Relaxed structures: Sr2PtTeO6

In Sr2PtTeO6, every Te atom was replaced by S or Se. Each began in the structure of Sr2PtTeO6, and the atoms and the lattice relaxed within its symmetry.

Sr2PtTeO6 (C2/m), relaxed in PBEsol (VASP):
{"group": "C2/m", "cell": {"a": 10.844, "b": 5.472, "c": 5.84, "beta": 113.33}, "sites": [["O", "4i", 0.1947, 0, 0.1305], ["O", "8j", 0.0046, 0.2474, 0.2442], ["Pt", "2c", 0, 0, 0.5], ["Sr", "4i", 0.1911, 0.5, 0.1599], ["Te", "2a", 0, 0, 0]]}

Sr2PtTeO6 (C2/m), relaxed in r2SCAN (VASP):
{"group": "C2/m", "cell": {"a": 10.864, "b": 5.514, "c": 5.85, "beta": 113.21}, "sites": [["O", "4i", 0.1927, 0, 0.1314], ["O", "8j", 0.0029, 0.2446, 0.2394], ["Pt", "2c", 0, 0, 0.5], ["Sr", "4i", 0.1897, 0.5, 0.1583], ["Te", "2a", 0, 0, 0]]}

Sr2PtTeO6 (C2/m), relaxed in PBE (CP2K):
{"group": "C2/m", "cell": {"a": 11.057, "b": 5.571, "c": 5.968, "beta": 112.35}, "sites": [["O", "4i", 0.1948, 0, 0.1243], ["O", "8j", 0.0053, 0.2463, 0.248], ["Pt", "2c", 0, 0, 0.5], ["Sr", "4i", 0.1912, 0.5, 0.1611], ["Te", "2a", 0, 0, 0]]}

Sr2PtSO6 (C2/m), relaxed in PBE (CP2K):
{"group": "C2/m", "cell": {"a": 10.355, "b": 5.337, "c": 5.67, "beta": 109.95}, "sites": [["O", "4i", 0.1732, 0, 0.1314], ["O", "8j", 0.0103, 0.2278, 0.7916], ["Pt", "2c", 0, 0, 0.5], ["S", "2a", 0, 0, 0], ["Sr", "4i", 0.1883, 0.5, 0.1629]]}

Sr2PtSeO6 (C2/m), relaxed in r2SCAN (VASP):
{"group": "C2/m", "cell": {"a": 10.488, "b": 5.366, "c": 5.732, "beta": 111.46}, "sites": [["O", "4i", 0.1853, 0, 0.141], ["O", "8j", 0.0079, 0.2379, 0.778], ["Pt", "2c", 0, 0, 0.5], ["Se", "2a", 0, 0, 0], ["Sr", "4i", 0.1894, 0.5, 0.1632]]}

Sr2PtSeO6 (C2/m), relaxed in PBE (CP2K):
{"group": "C2/m", "cell": {"a": 10.728, "b": 5.425, "c": 5.794, "beta": 111.81}, "sites": [["O", "4i", 0.1853, 0, 0.134], ["O", "8j", 0.0034, 0.2386, 0.7717], ["Pt", "2c", 0, 0, 0.5], ["Se", "2a", 0, 0, 0], ["Sr", "4i", 0.1887, 0.5, 0.1588]]}

Sr2PtSeO6 (C2/m), held on the lattice of Sr2PtTeO6, relaxed in PBEsol (VASP):
{"group": "C2/m", "cell": {"a": 10.845, "b": 5.472, "c": 5.84, "beta": 113.34}, "sites": [["O", "4i", 0.183, 0, 0.122], ["O", "8j", 0.0038, 0.2334, 0.2328], ["Pt", "2c", 0, 0, 0.5], ["Se", "2a", 0, 0, 0], ["Sr", "4i", 0.1854, 0.5, 0.1452]]}

Sr2PtSeO6 (C2/m), held on the lattice of Sr2PtTeO6, relaxed in PBE (CP2K):
{"group": "C2/m", "cell": {"a": 11.054, "b": 5.571, "c": 5.968, "beta": 112.31}, "sites": [["O", "4i", 0.1804, 0, 0.1138], ["O", "8j", 0.0041, 0.2312, 0.2332], ["Pt", "2c", 0, 0, 0.5], ["Se", "2a", 0, 0, 0], ["Sr", "4i", 0.1833, 0.5, 0.1405]]}
